Relaxed structures: CuGeO3

The amount of Sb in CuGeO3 was varied, by putting it in place of one Ge atom in cells of 40 and 20 atoms. In each cell the atoms and the lattice relaxed.

CuGeO3 (Pmma), spin-polarized, not the ground state, relaxed in LDA (VASP) (doubtful):
{"group": "Pmma", "cell": {"a": 7.93, "b": 2.97, "c": 4.808}, "sites": [["Cu", "2a", 0, 0, 0], ["Ge", "2f", 0.25, 0.5, 0.4445], ["O", "2e", 0.25, 0, 0.6551], ["O", "4j", 0.0698, 0.5, 0.2222]]}

CuGeO3 (Pmma), spin-polarized, not the ground state, relaxed in HSE06+D3(BJ) (our DFT code):
{"group": "Pmma", "cell": {"a": 8.349, "b": 2.932, "c": 4.805}, "sites": [["Cu", "2a", 0, 0, 0], ["Ge", "2f", 0.25, 0.5, 0.4294], ["O", "2e", 0.25, 0, 0.6361], ["O", "4j", 0.0808, 0.5, 0.2201]]}

Sb substituting for Ge in CuGeO3 (Pmma), 12.5% Sb, spin-polarized, not the ground state, relaxed in r2SCAN+D3(BJ) (our DFT code):
{"group": "Amm2", "cell": {"a": 8.187, "b": 11.897, "c": 9.773}, "sites": [["Cu", "8f", 0.2525, 0.1258, 0.3748], ["Cu", "8f", 0.2529, 0.126, 0.8727], ["Ge", "2a", 0, 0, 0.5865], ["Ge", "2b", 0.5, 0, 0.1565], ["Ge", "2b", 0.5, 0, 0.659], ["Ge", "4d", 0, 0.2438, 0.5897], ["Ge", "4e", 0.5, 0.2496, 0.1579], ["O", "4c", 0.1732, 0, 0.482], ["O", "4c", 0.1788, 0, 0.9834], ["O", "4c", 0.3244, 0, 0.2599], ["O", "4c", 0.326, 0, 0.7618], ["O", "4d", 0, 0.1207, 0.6906], ["O", "4d", 0, 0.1437, 0.2103], ["O", "4e", 0.5, 0.1249, 0.0566], ["O", "4e", 0.5, 0.125, 0.558], ["O", "8f", 0.1742, 0.2497, 0.4872], ["O", "8f", 0.3275, 0.2486, 0.2624], ["Sb", "2a", 0, 0, 0.1094]]}

Sb substituting for Ge in CuGeO3 (Pmma), 12.5% Sb, spin-polarized, not the ground state, relaxed in rVV10 (our DFT code):
{"group": "Amm2", "cell": {"a": 8.233, "b": 12.146, "c": 9.991}, "sites": [["Cu", "8f", 0.2532, 0.1257, 0.3756], ["Cu", "8f", 0.2538, 0.1261, 0.8726], ["Ge", "2a", 0, 0, 0.5874], ["Ge", "2b", 0.5, 0, 0.1564], ["Ge", "2b", 0.5, 0, 0.6587], ["Ge", "4d", 0, 0.2441, 0.5898], ["Ge", "4e", 0.5, 0.2495, 0.158], ["O", "4c", 0.177, 0, 0.4839], ["O", "4c", 0.1828, 0, 0.9836], ["O", "4c", 0.3199, 0, 0.2585], ["O", "4c", 0.3227, 0, 0.761], ["O", "4d", 0, 0.1213, 0.6913], ["O", "4d", 0, 0.1407, 0.2087], ["O", "4e", 0.5, 0.1249, 0.0562], ["O", "4e", 0.5, 0.1252, 0.5577], ["O", "8f", 0.1779, 0.2499, 0.9885], ["O", "8f", 0.3239, 0.2485, 0.2617], ["Sb", "2a", 0, 0, 0.1066]]}

Sb substituting for Ge in CuGeO3 (Pmma), 12.5% Sb, spin-polarized, not the ground state, relaxed in r2SCAN+rVV10 (our DFT code):
{"group": "Amm2", "cell": {"a": 8.126, "b": 11.908, "c": 9.763}, "sites": [["Cu", "8f", 0.2526, 0.1258, 0.8726], ["Cu", "8f", 0.2526, 0.1259, 0.3748], ["Ge", "2a", 0, 0, 0.5878], ["Ge", "2b", 0.5, 0, 0.1549], ["Ge", "2b", 0.5, 0, 0.6575], ["Ge", "4d", 0, 0.2438, 0.5912], ["Ge", "4e", 0.5, 0.2497, 0.1564], ["O", "4c", 0.1743, 0, 0.4828], ["O", "4c", 0.1794, 0, 0.984], ["O", "4c", 0.3233, 0, 0.2589], ["O", "4c", 0.3249, 0, 0.7608], ["O", "4d", 0, 0.1207, 0.6923], ["O", "4d", 0, 0.1442, 0.2125], ["O", "4e", 0.5, 0.125, 0.0549], ["O", "4e", 0.5, 0.125, 0.5561], ["O", "8f", 0.1754, 0.2498, 0.4881], ["O", "8f", 0.3266, 0.2488, 0.2616], ["Sb", "2a", 0, 0, 0.1115]]}

Sb substituting for Ge in CuGeO3 (Pmma), 12.5% Sb, spin-polarized, not the ground state, relaxed in HSE06+D3(BJ) (our DFT code):
{"group": "Amm2", "cell": {"a": 8.302, "b": 11.907, "c": 9.652}, "sites": [["Cu", "8f", 0.2493, 0.125, 0.8734], ["Cu", "8f", 0.2512, 0.1261, 0.3725], ["Ge", "2a", 0, 0, 0.583], ["Ge", "2b", 0.5, 0, 0.1569], ["Ge", "2b", 0.5, 0, 0.6604], ["Ge", "4d", 0, 0.2424, 0.5878], ["Ge", "4e", 0.5, 0.2495, 0.6591], ["O", "4c", 0.1699, 0, 0.4783], ["O", "4c", 0.1713, 0, 0.9839], ["O", "4c", 0.3288, 0, 0.261], ["O", "4c", 0.3295, 0, 0.7645], ["O", "4d", 0, 0.1192, 0.6887], ["O", "4d", 0, 0.1504, 0.2117], ["O", "4e", 0.5, 0.1244, 0.5585], ["O", "4e", 0.5, 0.1257, 0.0578], ["O", "8f", 0.1709, 0.2495, 0.4843], ["O", "8f", 0.3312, 0.2492, 0.7646], ["Sb", "2a", 0, 0, 0.1178]]}

Sb substituting for Ge in CuGeO3 (Pmma), 25% Sb, spin-polarized, not the ground state, relaxed in r2SCAN+D3(BJ) (our DFT code) (doubtful):
{"group": "Amm2", "cell": {"a": 8.031, "b": 6.024, "c": 9.898}, "sites": [["Cu", "8f", 0.2579, 0.248, 0.2482], ["Ge", "2a", 0, 0, 0.4647], ["Ge", "2b", 0.5, 0, 0.0285], ["Ge", "2b", 0.5, 0, 0.5321], ["O", "4c", 0.1757, 0, 0.3614], ["O", "4c", 0.1841, 0, 0.8587], ["O", "4c", 0.3209, 0, 0.1302], ["O", "4c", 0.3256, 0, 0.6371], ["O", "4d", 0, 0.2265, 0.5816], ["O", "4e", 0.5, 0.2483, 0.4325], ["Sb", "2a", 0, 0, 0.9791]]}

Sb substituting for Ge in CuGeO3 (Pmma), 25% Sb, spin-polarized, not the ground state, relaxed in rVV10 (our DFT code):
{"group": "Amm2", "cell": {"a": 8.151, "b": 6.152, "c": 10.068}, "sites": [["Cu", "8f", 0.2575, 0.2485, 0.2482], ["Ge", "2a", 0, 0, 0.4642], ["Ge", "2b", 0.5, 0, 0.0292], ["Ge", "2b", 0.5, 0, 0.5324], ["O", "4c", 0.178, 0, 0.3614], ["O", "4c", 0.1859, 0, 0.8584], ["O", "4c", 0.3189, 0, 0.1308], ["O", "4c", 0.3235, 0, 0.6368], ["O", "4d", 0, 0.2265, 0.5818], ["O", "4e", 0.5, 0.2485, 0.4321], ["Sb", "2a", 0, 0, 0.9788]]}

Sb substituting for Ge in CuGeO3 (Pmma), 25% Sb, spin-polarized, not the ground state, relaxed in LDA (VASP) (doubtful):
{"group": "Amm2", "cell": {"a": 7.585, "b": 6.102, "c": 9.8}, "sites": [["Cu", "8f", 0.256, 0.2484, 0.2479], ["Ge", "2a", 0, 0, 0.4729], ["Ge", "2b", 0.5, 0, 0.0196], ["Ge", "2b", 0.5, 0, 0.5239], ["O", "4c", 0.1864, 0, 0.3621], ["O", "4c", 0.191, 0, 0.8584], ["O", "4c", 0.3095, 0, 0.1296], ["O", "4c", 0.3169, 0, 0.6378], ["O", "4d", 0, 0.2285, 0.5913], ["O", "4e", 0.5, 0.2484, 0.4225], ["Sb", "2a", 0, 0, 0.9884]]}

Sb substituting for Ge in CuGeO3 (Pmma), 25% Sb, spin-polarized, not the ground state, relaxed in r2SCAN+rVV10 (our DFT code):
{"group": "Amm2", "cell": {"a": 7.962, "b": 6.032, "c": 9.895}, "sites": [["Cu", "8f", 0.2577, 0.2481, 0.2482], ["Ge", "2a", 0, 0, 0.4661], ["Ge", "2b", 0.5, 0, 0.027], ["Ge", "2b", 0.5, 0, 0.5307], ["O", "4c", 0.177, 0, 0.3621], ["O", "4c", 0.185, 0, 0.8593], ["O", "4c", 0.3195, 0, 0.1294], ["O", "4c", 0.3244, 0, 0.6363], ["O", "4d", 0, 0.2261, 0.5833], ["O", "4e", 0.5, 0.2483, 0.4309], ["Sb", "2a", 0, 0, 0.9809]]}
